Crystal record: V9Co3Ge7 (P-6)

The starting structure is that of V12P7 (P-6), with the V on one of its sites replaced by Co, and P replaced by Ge.

Method
VASP relaxed the atoms and the lattice in PBE, with PBE PAW potentials (V_pv, Co, Ge_d), a 520 eV cutoff, Gaussian smearing of 0.1 eV and 3×3×8 k-points along the computed cell's own vectors. The spins are collinear and spin–orbit coupling is left out, so no moment has an orbital part. An atom's moment is the part within a sphere round it, so the atoms' moments needn't add up to the cell's.

Computing times, on virtual CPUs of a shared Intel Xeon server
Method | k-points | Work | Runs | Total CPU time
PBE (VASP) | 3×3×8 | 1 cell of 19 atoms, relaxed | 6 | 4.4 h
A total includes any relaxation, mostly from another method's geometry, and further runs for band edges, spin states, other properties or references, whose cells and meshes can differ.

The PBE formation energy is against the pure elements, each relaxed by the same method, and has no fitted corrections. In a test on known compounds, such values lay typically 0.05 eV per atom from measured enthalpies, and over 0.18 in one case of ten. It doesn't show whether the crystal is stable against other compounds.

Results
Net spin moment of the 19-atom cell: PBE gives 0.00 μB
Formation energy: PBE gives −0.252 eV/atom
Volume: PBE gives 13.74 Å³ per atom

In PBE the state given has no atom with a moment of 0.1 μB or more, and no gap or one of under 0.1 eV. Its spins started with sizes of 2.5 μB on V and 2.5 μB on Co. The crystal was first relaxed from a start with parallel spins, and two other patterns of signs were then tried at that geometry. Both ended with much the same moments as the first. An order that wasn't tried may lie lower. The relaxation kept the symmetry of the atoms and their starting spins. Any distortions of under 0.02 Å were then averaged out.

Structure
The crystal is hexagonal, P-6 (No. 174), with a = 9.227 Å, c = 3.540 Å. These and the sites are of the conventional cell, and the computed one has 19 atoms.

Element | Site | Position | Spin moment in PBE (μB)
V | 3j | 0.4486, 0.1439, 0 | 0.00
V | 3j | 0.1454, 0.2192, 0 | 0.00
V | 3k | 0.1663, 0.4428, 1/2 | 0.00
Co | 3k | 0.6335, 0.0623, 1/2 | 0.00
Ge | 3k | 0.2231, 0.0777, 1/2 | 0.00
Ge | 3j | 0.1145, 0.6041, 0 | 0.00
Ge | 1f | 2/3, 1/3, 1/2 | 0.00